Relaxed structures: Mn2FeO3

Biaxial strain was applied to Mn2FeO3 in the (001) plane. Positive strain is tensile. Indices refer to the conventional cell of the ordered crystal (P2/m). On the cubic axes of the simpler crystal in which Mn and Fe aren't told apart, (001) is of the type {111}. The atoms and the rest of the lattice relaxed, so that the only stress is the imposed one.

Mn2FeO3 (P2/m), spin-polarized, relaxed in PBE (VASP):
{"group": "P2/m", "cell": {"a": 5.374, "b": 3.104, "c": 7.585, "beta": 90.41}, "sites": [["Fe", "2n", 0.1644, 0.5, 0.337], ["Mn", "1a", 0, 0, 0], ["Mn", "1e", 0.5, 0.5, 0], ["Mn", "2m", 0.3313, 0, 0.6626], ["O", "1c", 0, 0, 0.5], ["O", "1h", 0.5, 0.5, 0.5], ["O", "2m", 0.3297, 0, 0.1715], ["O", "2n", 0.1665, 0.5, 0.8323]]}

Mn2FeO3 (P2/m), -0.75% biaxial strain in the (001) plane, spin-polarized, relaxed in PBE (VASP):
{"group": "P2/m", "cell": {"a": 5.333, "b": 3.082, "c": 7.638, "beta": 90.46}, "sites": [["Fe", "2n", 0.1654, 0.5, 0.3361], ["Mn", "1a", 0, 0, 0], ["Mn", "1e", 0.5, 0.5, 0], ["Mn", "2m", 0.3308, 0, 0.6627], ["O", "1c", 0, 0, 0.5], ["O", "1h", 0.5, 0.5, 0.5], ["O", "2m", 0.331, 0, 0.1712], ["O", "2n", 0.1661, 0.5, 0.8325]]}

Mn2FeO3 (P2/m), -1.5% biaxial strain in the (001) plane, spin-polarized, relaxed in PBE (VASP):
{"group": "P2/m", "cell": {"a": 5.293, "b": 3.059, "c": 7.692, "beta": 90.49}, "sites": [["Fe", "2n", 0.1659, 0.5, 0.3352], ["Mn", "1a", 0, 0, 0], ["Mn", "1e", 0.5, 0.5, 0], ["Mn", "2m", 0.3305, 0, 0.6627], ["O", "1c", 0, 0, 0.5], ["O", "1h", 0.5, 0.5, 0.5], ["O", "2m", 0.332, 0, 0.1707], ["O", "2n", 0.166, 0.5, 0.8327]]}

Mn2FeO3 (P2/m), -2.25% biaxial strain in the (001) plane, spin-polarized, relaxed in PBE (VASP):
{"group": "P2/m", "cell": {"a": 5.252, "b": 3.035, "c": 7.747, "beta": 90.48}, "sites": [["Fe", "2n", 0.1662, 0.5, 0.3344], ["Mn", "1a", 0, 0, 0], ["Mn", "1e", 0.5, 0.5, 0], ["Mn", "2m", 0.3303, 0, 0.6628], ["O", "1c", 0, 0, 0.5], ["O", "1h", 0.5, 0.5, 0.5], ["O", "2m", 0.333, 0, 0.1701], ["O", "2n", 0.166, 0.5, 0.8331]]}

Mn2FeO3 (P2/m), -2.25% biaxial strain in the (001) plane, other dimensions held, spin-polarized, relaxed in PBE (VASP):
{"group": "P2/m", "cell": {"a": 5.253, "b": 3.035, "c": 7.585, "beta": 90.39}, "sites": [["Fe", "2n", 0.1653, 0.5, 0.3341], ["Mn", "1a", 0, 0, 0], ["Mn", "1e", 0.5, 0.5, 0], ["Mn", "2m", 0.3304, 0, 0.6622], ["O", "1c", 0, 0, 0.5], ["O", "1h", 0.5, 0.5, 0.5], ["O", "2m", 0.3333, 0, 0.1697], ["O", "2n", 0.1678, 0.5, 0.8332]]}
